Monoclinic In3Ga2Sn2 from first principles

The starting structure is a calculated one from the Alexandria database (agm003312384).

Our DFT code relaxed the cell in r2SCAN, with our DFT code's soft PAW datasets, plane waves to 500 eV, Gaussian smearing of 0.1 eV. A copy was also relaxed with PBEsol (our DFT code).

Computing times, on virtual CPUs of a shared AMD EPYC server
Method | k-points | One run
r2SCAN (our DFT code) | 8×8×6 | 1.8 min on 1 CPU
r2SCAN (GPAW) | 8×8×6 | not given
PBEsol (our DFT code) | 8×8×6 | 61 s on 1 CPU
MS0 (VASP) | 8×8×6 | not given
r2SCAN+SOC (our DFT code) | 8×8×6 | 1.7 min on 2 CPUs
HSE06 (our DFT code) | 8×8×6 | 64 s on 8 CPUs
One run is the wall time to compute the 7-atom cell from scratch, at fixed geometry with those k-points, plus any analysis of its bands, orbitals and charges, which differs between methods.

The density of states is a broadened average over interpolated bands, and can be 20% or more from the value at the Fermi level itself.

data_In3Ga2Sn2
_symmetry_space_group_name_H-M 'C2/m'
_symmetry_Int_Tables_number 12
_cell_length_a 10.236
_cell_length_b 5.214
_cell_length_c 6.432
_cell_angle_alpha 90
_cell_angle_beta 94.36
_cell_angle_gamma 90
loop_
_atom_site_label
_atom_site_fract_x
_atom_site_fract_y
_atom_site_fract_z
Ga1 0.1214 0 0.438
In1 0 0 0
In2 0.695 0 0.1785
Sn1 0.391 0 0.301

Property | Method and value
Formation energy (eV/atom) | r2SCAN gives 0.112, PBEsol gives 0.013
Volume per atom (Å³) | r2SCAN gives 24.45, PBEsol gives 23.74
Density of states at E_F (states/eV per atom) | r2SCAN gives 0.41, PBEsol gives 0.43
Highest phonon at Γ (cm⁻¹) | PBEsol gives 148

It has no band gap in r2SCAN. It has none in HSE06 either. With 11×11×8 k-points in place of 8×8×6, r2SCAN gives a density of states at E_F of 0.45 states/eV per atom. The machine-learned potential PET-MAD-S 1.6 has no result, as it relaxes the parent to another structure.

At 0 K, PBEsol finds almost no stiffness against one strain. In r2SCAN it is unstable against its elements.